Crystal record: CoIr3Pt4Si4 (I-42m)

CoIr3Pt4Si4 was modelled from CoPtSi (P4/nmm) by replacing 75% of the Co by Ir in an ordered pattern.

How was it computed?
VASP relaxed the cell in r2SCAN, with PBE PAW potentials (Si, Co, Ir, Pt), a 450 eV cutoff, Gaussian smearing of 0.1 eV. A copy was also relaxed with PBEsol (VASP), the machine-learned potential SevenNet-l3i5 and SOGGA11 (VASP).

Computing times, on virtual CPUs of a shared AMD EPYC server
Method | k-points | One run
r2SCAN (VASP) | 7×7×7 | 3.7 min on 6 CPUs
PBEsol (VASP) | 7×7×7 | 2.2 min on 2 CPUs
SOGGA11 (VASP) | 7×7×7 | 3.2 min on 2 CPUs
SevenNet-l3i5 | n/a | 1 s on 1 CPU
One run is the wall time to compute the 12-atom cell from scratch, at fixed geometry with those k-points, plus any analysis of its bands, orbitals and charges, which differs between methods.

The properties listed below are for a state with no moment on Co. SOGGA11 is a GGA of the Minnesota family, which keeps the gradient expansion to second order and was otherwise fitted to molecules. The density of states is a broadened average over interpolated bands, and can be 20% or more from the value at the Fermi level itself.

Where are the atoms?
The crystal is tetragonal, I-42m (No. 121), with a = 5.371 Å, c = 11.997 Å. Its sites are Si 8i (0.245, 0.245, 0.3821); Ir 4c (0, 1/2, 0), 2a (0, 0, 0); Co 2b (0, 0, 1/2); Pt 8i (0.284, 0.284, 0.1911).

What does the calculation predict?
Property | Method and value
Formation energy (eV/atom) | r2SCAN gives −0.495, PBEsol gives −0.509, SevenNet-l3i5 gives −0.526, SOGGA11 gives −0.429
Volume per atom (Å³) | r2SCAN gives 14.42, PBEsol gives 14.16, SevenNet-l3i5 gives 14.53, SOGGA11 gives 14.56
Bulk modulus (GPa) | SevenNet-l3i5 gives 220
Density of states within 0.4 eV of E_F (states/eV per atom) | r2SCAN gives 0.52, PBEsol gives 0.59, SOGGA11 gives 0.59

It has no band gap in r2SCAN, and the states at the Fermi level are mainly Ir d, Co d and Pt d. The hybrid HSE06 in the program VASP has no result, as it failed a test of convergence.

What is known of its stability?
At 0 K, SevenNet-l3i5 finds no imaginary vibration in a supercell of 48 atoms. Its r2SCAN energy of mixing from CoPtSi and IrPtSi in the P4/nmm structure is +3 meV/atom.